Relaxed structures: Ga4TeSeS2

Biaxial strain was applied to Ga4TeSeS2 in the (0001) plane. Positive strain is tensile. The atoms and the rest of the lattice relaxed, so that the only stress is the imposed one.

Ga4TeSeS2 (P3m1), -1% biaxial strain in the (0001) plane, relaxed in PBE+D3(BJ) (GPAW):
{"group": "P3m1", "cell": {"a": 3.738, "c": 15.917}, "sites": [["Ga", "1a", 0, 0, 0.659], ["Ga", "1a", 0, 0, 0.8125], ["Ga", "1b", "1/3", "2/3", 0.1836], ["Ga", "1b", "1/3", "2/3", 0.3378], ["S", "1a", 0, 0, 0.4025], ["S", "1b", "1/3", "2/3", 0.5939], ["Se", "1a", 0, 0, 0.1077], ["Te", "1b", "1/3", "2/3", 0.9031]]}

Ga4TeSeS2 (P3m1), -2% biaxial strain in the (0001) plane, relaxed in PBE+D3(BJ) (GPAW):
{"group": "P3m1", "cell": {"a": 3.7, "c": 16.005}, "sites": [["Ga", "1a", 0, 0, 0.6596], ["Ga", "1a", 0, 0, 0.8122], ["Ga", "1b", "1/3", "2/3", 0.1839], ["Ga", "1b", "1/3", "2/3", 0.3372], ["S", "1a", 0, 0, 0.4027], ["S", "1b", "1/3", "2/3", 0.5937], ["Se", "1a", 0, 0, 0.1072], ["Te", "1b", "1/3", "2/3", 0.9035]]}

Ga4TeSeS2 (P3m1), -3% biaxial strain in the (0001) plane, relaxed in PBE+D3(BJ) (GPAW):
{"group": "P3m1", "cell": {"a": 3.662, "c": 16.089}, "sites": [["Ga", "1a", 0, 0, 0.6603], ["Ga", "1a", 0, 0, 0.812], ["Ga", "1b", "1/3", "2/3", 0.1841], ["Ga", "1b", "1/3", "2/3", 0.3365], ["S", "1a", 0, 0, 0.403], ["S", "1b", "1/3", "2/3", 0.5935], ["Se", "1a", 0, 0, 0.1067], ["Te", "1b", "1/3", "2/3", 0.9039]]}

Ga4TeSeS2 (P3m1), -3% biaxial strain in the (0001) plane, other dimensions held, relaxed in PBE+D3(BJ) (GPAW):
{"group": "P3m1", "cell": {"a": 3.662, "c": 15.83}, "sites": [["Ga", "1a", 0, 0, 0.6589], ["Ga", "1a", 0, 0, 0.8125], ["Ga", "1b", "1/3", "2/3", 0.1835], ["Ga", "1b", "1/3", "2/3", 0.3379], ["S", "1a", 0, 0, 0.4051], ["S", "1b", "1/3", "2/3", 0.5913], ["Se", "1a", 0, 0, 0.1051], ["Te", "1b", "1/3", "2/3", 0.9057]]}
